Orthorhombic Y2Co5Si4 from first principles

The starting structure is that of Ba2Pd5Ge4 (Cmce), with Pd replaced by Co, Ba replaced by Y, and Ge replaced by Si.

Method
VASP relaxed the atoms and the lattice in PBE, with PBE PAW potentials (Si, Co, Y_sv), a 520 eV cutoff, Gaussian smearing of 0.1 eV and 4×4×5 k-points along the computed cell's own vectors. The spins are collinear and spin–orbit coupling is left out, so no moment has an orbital part. An atom's moment is the part within a sphere round it, so the atoms' moments needn't add up to the cell's.

Computing times, on virtual CPUs of a shared server
Method | k-points | Work | Runs | Total CPU time
PBE (VASP) | 4×4×5 | 1 cell of 22 atoms, relaxed | 4 | 4 h
A total includes any relaxation, mostly from another method's geometry, and further runs for band edges, spin states, other properties or references, whose cells and meshes can differ.

The PBE formation energy is against the pure elements, each relaxed by the same method, and has no fitted corrections. In a test on known compounds, such values lay typically 0.05 eV per atom from measured enthalpies, and over 0.18 in one case of ten. It doesn't show whether the crystal is stable against other compounds.

Results
Property | Method and value
Net spin moment of the 22-atom cell | PBE gives 0.00 μB
Formation energy | PBE gives −0.715 eV/atom
Volume | PBE gives 14.49 Å³ per atom

In PBE the state given has no atom with a moment of 0.1 μB or more, and no gap or one of under 0.1 eV. Its spins started with sizes of 2.5 μB on Co. The crystal was first relaxed from a start with parallel spins, and two other patterns of signs were then tried at that geometry. Both ended with much the same moments as the first. An order that wasn't tried may lie lower. The relaxation kept the symmetry of the atoms and their starting spins. Any distortions of under 0.02 Å were then averaged out.

Structure
The crystal is orthorhombic, Cmce (No. 64), with a = 9.102 Å, b = 13.259 Å, c = 5.285 Å. These and the sites are of the conventional cell, and the computed one has 22 atoms.

Element | Site | Position | Spin moment in PBE (μB)
Si | 16g | 0.3348, 0.3724, 0.0494 | 0.00
Co | 8e | 1/4, 0.2341, 1/4 | 0.00
Co | 8e | 1/4, 0.0174, 1/4 | 0.00
Co | 4a | 0, 0, 0 | 0.00
Y | 8f | 0, 0.1331, 0.4655 | 0.00